Relaxed structures: SrNi2As2

In SrNi2As2, every Ni atom was replaced by Fe, Co or Ag. Each began in the structure of SrNi2As2, and the atoms and the lattice relaxed within its symmetry.

SrAg2As2 (I4/mmm), held on the lattice of SrNi2As2, relaxed in PBE (VASP):
{"group": "I4/mmm", "cell": {"a": 4.155, "c": 10.641}, "sites": [["Ag", "4d", 0, 0.5, 0.25], ["As", "4e", 0, 0, 0.3885], ["Sr", "2a", 0, 0, 0]]}
